Crystal record: Y6AsBi2Sb3 (C2)

Y6AsBi2Sb3 was derived from Y6AsSb5 (C2/m) by replacing 40% of the Sb by Bi in an ordered pattern.

We optimised the atoms and lattice with plane-wave r2SCAN in VASP, keeping the symmetry. For comparison we relaxed it with PBEsol (GPAW) and the machine-learned potential SevenNet-l3i5.

Computing times, on virtual CPUs of a shared AMD EPYC server
Method | k-points | One run
r2SCAN (VASP) | 5×5×5 | not given
r2SCAN (GPAW) | 5×5×5 | 17 min on 8 CPUs
PBEsol (GPAW) | 5×5×5 | 6 min on 8 CPUs
SevenNet-l3i5 | n/a | under 1 s on 1 CPU
One run is the wall time to compute the 12-atom cell from scratch, at fixed geometry with those k-points, plus any analysis of its bands, orbitals and charges, which differs between methods.

The density of states is a broadened average over interpolated bands, and can be 20% or more from the value at the Fermi level itself.

data_Y6AsBi2Sb3
_symmetry_space_group_name_H-M 'C2'
_symmetry_Int_Tables_number 5
_cell_length_a 7.578
_cell_length_b 13.122
_cell_length_c 7.574
_cell_angle_alpha 90
_cell_angle_beta 109.55
_cell_angle_gamma 90
loop_
_atom_site_label
_atom_site_fract_x
_atom_site_fract_y
_atom_site_fract_z
As1 0 0.4996 0.5
Y1 0.2402 0.503 0.2536
Y2 0.2418 0.3388 0.7427
Y3 0.258 0.1581 0.257
Sb1 0 0.9991 0
Bi1 0 0.3296 0
Sb2 0 0.671 0
Sb3 0 0.1668 0.5
Bi2 0 0.8339 0.5

At 0 K, SevenNet-l3i5 finds no imaginary vibration at the zone centre.

Property | r2SCAN | PBEsol | SevenNet-l3i5
Formation energy (eV/atom) | −1.375 | −1.181 | −1.118
Volume per atom (Å³) | 29.57 | 28.25 | 29.77
Bulk modulus (GPa) | n/a | n/a | 59
Density of states within 0.4 eV of E_F (states/eV per atom) | 0.12 | 0.18 | n/a

It has no band gap in r2SCAN.